Relaxed structures: Al2SiO5

One point defect at a time was put into Al2SiO5: O vacancy (site 1 of 4); Al vacancy (6-fold site); O interstitial. The perfect cell has 32 atoms. Its lattice was held, and the atoms relaxed.

Al2SiO5 (Pnnm), relaxed in PBE (VASP):
{"group": "Pnnm", "cell": {"a": 7.877, "b": 7.98, "c": 5.613}, "sites": [["Al", "4e", 0, 0, 0.2417], ["Al", "4g", 0.1294, 0.6392, 0], ["O", "4g", 0.0759, 0.8637, 0.5], ["O", "4g", 0.076, 0.8629, 0], ["O", "4g", 0.1025, 0.4007, 0], ["O", "8h", 0.2308, 0.1342, 0.2397], ["Si", "4g", 0.2458, 0.2523, 0]]}

A neutral O vacancy (site 1 of 4) in Al2SiO5 (Pnnm), 32-atom cell, relaxed in PBE (VASP):
31
Lattice="0 0 5.6135 7.8768 0 0 0 7.9804 0" pbc="T T T"
Si 1.957 2.008 0.014
O 4.523 5.067 0.003
O 0.561 6.859 0.001
O 6.057 6.871 1.331
O 1.861 1.087 1.361
O 2.069 5.061 1.445
Al 7.822 7.953 1.36
O 5.788 2.913 1.489
Al 4.102 3.908 1.472
O 7.304 1.046 2.794
Al 2.96 1.125 2.828
O 3.356 2.923 2.843
O 4.54 5.087 2.839
Si 1.995 6.029 2.75
O 0.591 6.886 2.802
Al 4.968 6.903 2.802
O 3.146 7.195 2.766
O 4.786 0.839 2.886
Si 5.956 2.062 2.997
O 2.092 5.104 4.136
Al 3.703 4.133 4.174
Al 0.02 7.977 4.244
O 1.848 1.054 4.286
O 6.053 6.909 4.258
Al 6.84 2.824 5.53
O 7.027 4.732 5.494
O 7.273 1.063 5.605
O 3.358 2.92 5.603
O 0.809 3.18 5.588
Al 0.976 5.079 5.612
Si 5.932 5.951 5.577

A neutral Al vacancy (6-fold site) in Al2SiO5 (Pnnm), 32-atom cell, spin-polarized, relaxed in PBE (VASP):
{"group": "P2", "cell": {"a": 7.877, "b": 5.613, "c": 7.98, "beta": 90.0}, "sites": [["Al", "1a", 0, 0.263, 0], ["Al", "1d", 0.5, 0.2564, 0.5], ["Al", "1d", 0.5, 0.7471, 0.5], ["Al", "2e", 0.1356, 0.0002, 0.6279], ["Al", "2e", 0.3704, 0.4995, 0.1356], ["O", "2e", 0.0702, 0.4651, 0.8346], ["O", "2e", 0.098, 0.9866, 0.3917], ["O", "2e", 0.1037, 0.056, 0.8545], ["O", "2e", 0.2287, 0.2428, 0.1381], ["O", "2e", 0.2552, 0.7672, 0.1283], ["O", "2e", 0.2713, 0.7386, 0.6352], ["O", "2e", 0.2785, 0.26, 0.6156], ["O", "2e", 0.3967, 0.4816, 0.8968], ["O", "2e", 0.4222, 0.0024, 0.3667], ["O", "2e", 0.4265, 0.5024, 0.362], ["Si", "2e", 0.2496, 0.9952, 0.2471], ["Si", "2e", 0.2561, 0.4898, 0.7457]]}

A neutral O interstitial in Al2SiO5 (Pnnm), 32-atom cell, relaxed in PBE (VASP):
33
Lattice="0 0 5.6135 7.8768 0 0 0 7.9804 0" pbc="T T T"
Si 1.932 1.977 0.016
Al 1.002 5.077 0.034
O 7.05 4.762 0.103
O 0.838 3.185 0.153
O 1.854 0.993 1.327
O 6.031 6.903 1.322
Al 7.857 7.913 1.314
O 5.694 2.847 1.392
Al 3.953 3.951 1.427
O 2.154 5.088 1.443
O 7.266 0.948 2.734
O 4.764 0.807 2.824
Al 2.926 1.11 2.81
Si 5.955 1.961 2.756
O 3.263 2.904 2.774
O 4.514 5.068 2.795
Si 2.014 5.998 2.796
O 0.6 6.84 2.779
Al 4.962 6.867 2.807
O 3.14 7.184 2.878
O 6.862 3.24 3.668
Al 3.761 4.055 4.138
O 2.084 5.031 4.145
O 5.467 2.849 4.249
Al 0.007 7.941 4.217
O 1.785 1.083 4.252
O 6.071 6.857 4.255
O 7.285 1.073 5.567
O 3.322 2.888 5.577
Al 6.917 2.867 5.612
O 4.5 5.073 5.592
Si 5.914 5.936 5.61
O 0.596 6.853 5.577
